Relaxed structures: AlMo3

In AlMo3, every Mo atom was replaced by Nb, Ta, W or Re. Each began in the structure of AlMo3, and the atoms and the lattice relaxed within its symmetry.

AlMo3 (R-3m), relaxed in PBEsol (GPAW):
{"group": "R-3m", "cell": {"a": 8.797, "c": 2.704}, "sites": [["Al", "3a", 0, 0, 0], ["Mo", "9e", 0, 0.5, 0]]}

AlTa3 (R-3m), unstable to distortion according to a learned potential, relaxed in PBEsol (GPAW):
{"group": "R-3m", "cell": {"a": 9.253, "c": 2.778}, "sites": [["Al", "3a", 0, 0, 0], ["Ta", "9e", 0, 0.5, 0]]}

AlW3 (R-3m), relaxed in PBEsol (GPAW):
{"group": "R-3m", "cell": {"a": 8.849, "c": 2.723}, "sites": [["Al", "3a", 0, 0, 0], ["W", "9e", 0, 0.5, 0]]}

AlNb3 (R-3m), held on the lattice of AlMo3, relaxed in PBEsol (GPAW):
{"group": "R-3m", "cell": {"a": 8.797, "c": 2.704}, "sites": [["Al", "3a", 0, 0, 0], ["Nb", "9e", 0, 0.5, 0]]}
